Computed properties of LuInSn (Imma)

LuInSn was built from LuAlSn (Imma; itself made from LuAl2 by substitution) by replacing Al by In.

Method
PBE: plane-wave DFT (VASP), gave the structure
PET-OMAD-S: machine-learned potential, relaxed for itself

Computing times, on virtual CPUs of a shared server
Method | k-points | One run
PBE (VASP) | 10×10×10 | 4.9 min on 2 CPUs
PET-OMAD-S | n/a | under 1 s on 1 CPU
One run is the wall time to compute the 6-atom cell from scratch, at fixed geometry with those k-points, plus any analysis of its bands, orbitals and charges, which differs between methods.

A machine-learned potential finds that this structure, once disturbed, distorts and gains at least 244 meV per atom. The density of states is a broadened average over interpolated bands, and can be 20% or more from the value at the Fermi level itself.

Structure
The crystal is orthorhombic (Imma). Its primitive cell in extended XYZ format, in Å:
6
Lattice="-2.9125 3.1141 4.3252 2.9125 -3.1141 4.3252 2.9125 3.1141 -4.3252" pbc="T T T"
In 1.456 1.557 2.163
In -1.456 1.557 2.163
Sn 0 0 4.325
Sn 2.912 0 0
Lu 0 4.671 0.983
Lu 2.912 -1.557 3.342

Stability
At 0 K, PET-OMAD-S finds it unstable, with imaginary vibration at the zone centre (down to 56i cm⁻¹).

Properties
Formation energy (eV/atom): PBE gives −0.186, PET-OMAD-S gives −0.274
Volume per atom (Å³): PBE gives 26.15, PET-OMAD-S gives 24.64
Bulk modulus (GPa): PET-OMAD-S gives 66
Density of states at E_F (states/eV per atom): PBE gives 0.52

It has no band gap in PBE.